Relaxed structures: TiGe2

In TiGe2, every Ti atom was replaced by Nb or Hf. Each began in the structure of TiGe2, and the atoms and the lattice relaxed within its symmetry.

TiGe2 (Fddd), relaxed in SOGGA (VASP):
{"group": "Fddd", "origin": 2, "cell": {"a": 4.973, "b": 8.474, "c": 8.714}, "sites": [["Ge", "16f", 0.125, 0.2934, 0.125], ["Ti", "8b", 0.125, 0.125, 0.625]]}

TiGe2 (Fddd), relaxed in rev-vdW-DF2 (VASP):
{"group": "Fddd", "origin": 2, "cell": {"a": 5.084, "b": 8.649, "c": 8.795}, "sites": [["Ge", "16f", 0.125, 0.2957, 0.125], ["Ti", "8b", 0.125, 0.125, 0.625]]}

NbGe2 (Fddd), relaxed in r2SCAN (our DFT code):
{"group": "Fddd", "origin": 2, "cell": {"a": 4.995, "b": 8.834, "c": 8.877}, "sites": [["Ge", "16g", 0.125, 0.125, 0.4685], ["Nb", "8a", 0.125, 0.125, 0.125]]}

NbGe2 (Fddd), relaxed in PBEsol (our DFT code):
{"group": "Fddd", "origin": 2, "cell": {"a": 4.974, "b": 8.708, "c": 8.846}, "sites": [["Ge", "16f", 0.125, 0.2845, 0.125], ["Nb", "8b", 0.125, 0.125, 0.625]]}

NbGe2 (Fddd), relaxed in SOGGA (VASP):
{"group": "Fddd", "origin": 2, "cell": {"a": 4.948, "b": 8.637, "c": 8.845}, "sites": [["Ge", "16f", 0.125, 0.2847, 0.125], ["Nb", "8b", 0.125, 0.125, 0.625]]}

NbGe2 (Fddd), relaxed in rev-vdW-DF2 (VASP):
{"group": "Fddd", "origin": 2, "cell": {"a": 5.044, "b": 8.848, "c": 8.93}, "sites": [["Ge", "16f", 0.125, 0.2851, 0.125], ["Nb", "8b", 0.125, 0.125, 0.625]]}

NbGe2 (Fddd), relaxed in r2SCAN+SOC (our DFT code):
{"group": "Fddd", "origin": 2, "cell": {"a": 4.995, "b": 8.835, "c": 8.874}, "sites": [["Ge", "16g", 0.125, 0.125, 0.4685], ["Nb", "8a", 0.125, 0.125, 0.125]]}

NbGe2 (Fddd), relaxed in HSE06 (our DFT code):
{"group": "Fddd", "origin": 2, "cell": {"a": 4.979, "b": 8.8, "c": 8.836}, "sites": [["Ge", "16g", 0.125, 0.125, 0.4675], ["Nb", "8a", 0.125, 0.125, 0.125]]}

HfGe2 (Fddd), relaxed in r2SCAN (our DFT code):
{"group": "Fddd", "origin": 2, "cell": {"a": 5.231, "b": 8.914, "c": 9.057}, "sites": [["Ge", "16f", 0.125, 0.2868, 0.125], ["Hf", "8b", 0.125, 0.125, 0.625]]}

HfGe2 (Fddd), relaxed in SOGGA (VASP):
{"group": "Fddd", "origin": 2, "cell": {"a": 5.154, "b": 8.755, "c": 9.04}, "sites": [["Ge", "16f", 0.125, 0.2871, 0.125], ["Hf", "8b", 0.125, 0.125, 0.625]]}

HfGe2 (Fddd), relaxed in r2SCAN+SOC (our DFT code):
{"group": "Fddd", "origin": 2, "cell": {"a": 5.226, "b": 8.91, "c": 9.056}, "sites": [["Ge", "16f", 0.125, 0.2868, 0.125], ["Hf", "8b", 0.125, 0.125, 0.625]]}

HfGe2 (Fddd), relaxed in HSE06 (our DFT code):
{"group": "Fddd", "origin": 2, "cell": {"a": 5.237, "b": 8.901, "c": 9.064}, "sites": [["Ge", "16f", 0.125, 0.2867, 0.125], ["Hf", "8b", 0.125, 0.125, 0.625]]}

HfGe2 (Fddd), relaxed in rev-vdW-DF2 (CP2K):
{"group": "Fddd", "origin": 2, "cell": {"a": 5.303, "b": 8.998, "c": 9.15}, "sites": [["Ge", "16f", 0.125, 0.2902, 0.125], ["Hf", "8b", 0.125, 0.125, 0.625]]}

HfGe2 (Fddd), held on the lattice of TiGe2, relaxed in r2SCAN (our DFT code):
{"group": "Fddd", "origin": 2, "cell": {"a": 5.045, "b": 8.625, "c": 8.732}, "sites": [["Ge", "16f", 0.125, 0.2863, 0.125], ["Hf", "8b", 0.125, 0.125, 0.625]]}

HfGe2 (Fddd), held on the lattice of TiGe2, relaxed in PBEsol (our DFT code):
{"group": "Fddd", "origin": 2, "cell": {"a": 5.001, "b": 8.526, "c": 8.72}, "sites": [["Ge", "16f", 0.125, 0.287, 0.125], ["Hf", "8b", 0.125, 0.125, 0.625]]}

HfGe2 (Fddd), held on the lattice of TiGe2, relaxed in SOGGA (VASP):
{"group": "Fddd", "origin": 2, "cell": {"a": 4.973, "b": 8.474, "c": 8.714}, "sites": [["Ge", "16f", 0.125, 0.2868, 0.125], ["Hf", "8b", 0.125, 0.125, 0.625]]}

HfGe2 (Fddd), held on the lattice of TiGe2, relaxed in r2SCAN+SOC (our DFT code):
{"group": "Fddd", "origin": 2, "cell": {"a": 5.044, "b": 8.624, "c": 8.734}, "sites": [["Ge", "16f", 0.125, 0.2862, 0.125], ["Hf", "8b", 0.125, 0.125, 0.625]]}

HfGe2 (Fddd), held on the lattice of TiGe2, relaxed in HSE06 (our DFT code):
{"group": "Fddd", "origin": 2, "cell": {"a": 5.042, "b": 8.598, "c": 8.678}, "sites": [["Ge", "16f", 0.125, 0.2862, 0.125], ["Hf", "8b", 0.125, 0.125, 0.625]]}

HfGe2 (Fddd), held on the lattice of TiGe2, relaxed in rev-vdW-DF2 (CP2K):
{"group": "Fddd", "origin": 2, "cell": {"a": 5.13, "b": 8.72, "c": 8.824}, "sites": [["Ge", "16f", 0.125, 0.2885, 0.125], ["Hf", "8b", 0.125, 0.125, 0.625]]}
